Relaxed structures: TiNbMo2

Shear strain was applied to TiNbMo2 between [001] and [010]. The strain is the decrease of the right angle between them, in hundredths of a radian. Indices refer to the conventional cell of the ordered crystal (C2/m). On the hexagonal axes of the simpler crystal in which Ti and Mo aren't told apart, [001] is of the type <0001> and [010] is of the type <11-20>. Only the atoms relaxed in the strained cells.

TiNbMo2 (C2/m), +1.5% shear strain between [001] and [010], relaxed in PBE:
{"group": "P-1", "cell": {"a": 2.828, "b": 5.224, "c": 5.25, "alpha": 114.94, "beta": 101.87, "gamma": 100.44}, "sites": [["Mo", "1b", 0, 0, 0.5], ["Mo", "1c", 0, 0.5, 0], ["Nb", "1h", 0.5, 0.5, 0.5], ["Ti", "1d", 0.5, 0, 0]]}

TiNbMo2 (C2/m), +3% shear strain between [001] and [010], relaxed in PBE:
{"group": "P-1", "cell": {"a": 2.828, "b": 5.211, "c": 5.263, "alpha": 114.95, "beta": 102.57, "gamma": 99.73}, "sites": [["Mo", "1b", 0, 0, 0.5], ["Mo", "1c", 0, 0.5, 0], ["Nb", "1h", 0.5, 0.5, 0.5], ["Ti", "1d", 0.5, 0, 0]]}

TiNbMo2 (C2/m), +4.5% shear strain between [001] and [010], relaxed in PBE:
{"group": "P-1", "cell": {"a": 2.828, "b": 5.199, "c": 5.276, "alpha": 114.96, "beta": 103.28, "gamma": 99.02}, "sites": [["Mo", "1b", 0, 0, 0.5], ["Mo", "1c", 0, 0.5, 0], ["Nb", "1h", 0.5, 0.5, 0.5], ["Ti", "1d", 0.5, 0, 0]]}
